Crystal record: HfMoN (P4/nmm)

The starting structure is a calculated one from the Alexandria database (agm002164681).

Method
Structure relaxed by r2SCAN in our DFT code. Relaxed separately: the hybrid HSE06 (our DFT code).

Computing times, on virtual CPUs of a shared AMD EPYC server
Method | k-points | One run
r2SCAN (our DFT code) | 13×13×5 | 51 s on 1 CPU
r2SCAN (VASP) | 13×13×5 | not given
OFR2 (VASP) | 13×13×5 | not given
LAK (VASP) | 13×13×5 | not given
HSE06 (our DFT code) | 11×11×4 | 36 s on 6 CPUs
PBEsol+DMFT (w2dynamics) | 14×14×6 | not given
One run is the wall time to compute the 6-atom cell from scratch, at fixed geometry with those k-points, plus any analysis of its bands, orbitals and charges, which differs between methods. DMFT's k-points and times are for primitive cells, which can have fewer atoms, and one run covers its bands and all the iterations of its loop.

The plasma energy is the unscreened one, from the bands' slopes on the Fermi surface, which was sampled on a fine grid of its own, and not on the k-mesh. It is not the plasmon's energy, which is shifted by transitions between bands. Among metals that have been measured, Drude fits to optical data mostly come within 10% of such values for simple and noble metals. They are up to about 40% lower for transition metals and their compounds, and lower still for strongly correlated ones. The mean over directions is a root mean square. Spin-orbit coupling can matter with Hf: in tests on metals with 5d elements, it lowered the plasma energy by 5% typically and 17% at most. The product ρλ of resistivity and mean free path follows from the Fermi surface alone, which was sampled on a fine grid of its own, and not on the k-mesh. It assumes one mean free path λ for all electrons, and gives neither ρ nor λ by itself. The smaller it is, the less resistivity a thin film's or wire's surfaces add. As a guide to real films it is rough: among metals that have been measured, fits to resistivity against thickness match it for some, and are larger for most, at times tenfold. The mean over directions is a harmonic one. Spin-orbit coupling can matter with Hf: in tests on W and Pt, it raised ρλ by 10 to 25%. HSE06 tends to make a metal's bands too wide and its moments too large, so a GGA is often nearer to measurement.

Properties
Property | r2SCAN | HSE06
Formation energy (eV/atom) | −1.279 | −1.208
Volume per atom (Å³) | 13.14 | 13.04
Drude plasma energy (mean over directions), in eV | 4.99 | n/a
Resistivity times mean free path, ρλ (mean over directions), in 10⁻¹⁶ Ω m² | 12.8 | n/a

It has no band gap in r2SCAN, and the states at the Fermi level are mainly Mo d and Hf d. It has none in HSE06 either. Dynamical mean-field theory (PBEsol+DMFT in w2dynamics; U = 3.7 eV and J = 0.53 eV on Mo d; a static U of 6 eV on N p) describes the paramagnet at 600 K. Such results depend on U and J, and some true Mott insulators stay metals. The paramagnet is a Fermi liquid. It has a mass enhancement of 1.1 and no large unscreened d moment.

Stability
At 0 K, PBEsol in our DFT code finds no imaginary vibration in a supercell of 192 atoms.

Structure
The crystal is tetragonal (P4/nmm). Its primitive cell in JSON:
{"lattice_angstrom": [[3.1795, 0.0, 0.0], [0.0, 3.1795, 0.0], [0.0, 0.0, 7.7993]], "species": ["N", "N", "Mo", "Mo", "Hf", "Hf"], "fractional": [[0.5, 0.0, 0.8698], [0.0, 0.5, 0.1302], [0.5, 0.0, 0.5852], [0.0, 0.5, 0.4148], [0.5, 0.0, 0.158], [0.0, 0.5, 0.842]]}